Computed properties of Cd6S2SeTe3 (C2/m)

Cd6S2SeTe3 was modelled from Pb6S2SeTe3 (C2/m) by replacing Pb by Cd.

The geometry is from r2SCAN (VASP, 500 eV cutoff) under symmetry constraints. Values from PBEsol (GPAW) and the machine-learned potential PET-OMat-S follow a separate relaxation.

Computing times, on virtual CPUs of a shared Intel Xeon server
Method | k-points | One run
r2SCAN (VASP) | 5×5×4 | not given
PBEsol (GPAW) | 5×5×4 | 2.6 min on 4 CPUs
revTPSS (VASP) | 5×5×4 | not given
TM (VASP) | 5×5×4 | not given
HSE06 (VASP) | 3×3×2 | not given
PET-OMat-S | n/a | under 1 s on 1 CPU
One run is the wall time to compute the 12-atom cell from scratch, at fixed geometry with those k-points, plus any analysis of its bands, orbitals and charges, which differs between methods.

A machine-learned potential finds that this structure, once disturbed, distorts and gains at least 37 meV per atom. The formation energy's elemental references include the S8 molecule. The density of states is a broadened average over interpolated bands, and can be 20% or more from the value at the Fermi level itself.

Formation energy (eV/atom): r2SCAN gives −0.497, PBEsol gives −0.353, PET-OMat-S gives −0.358
Volume per atom (Å³): r2SCAN gives 24.68, PBEsol gives 23.58, PET-OMat-S gives 25.27
Bulk modulus (GPa): PET-OMat-S gives 54
Density of states within 0.4 eV of E_F (states/eV per atom): r2SCAN gives 0.23, PBEsol gives 0.27

It has no band gap in r2SCAN, and the states at the Fermi level are mainly Te p.

At 0 K, PET-OMat-S finds it unstable, with imaginary vibration at the zone centre (down to 41i cm⁻¹).

The crystal is monoclinic (C2/m). Its primitive cell in POSCAR format:
Cd6S2SeTe3
1.0
-7.1095 0.0026 0.0003
3.5535 -6.1578 0.0003
1.1841 2.0495 6.7665
S Se Te Cd
2 1 3 6
Direct
0.8338 0.1662 0.5
0.1662 0.8338 0.5
0.5 0.5 0.5
0 0 0
0.6657 0.3343 0
0.3343 0.6657 0
0.2331 0.2331 0.7248
0.7669 0.7669 0.2752
0.9174 0.5764 0.7283
0.0826 0.4236 0.2717
0.4236 0.0826 0.2717
0.5764 0.9174 0.7283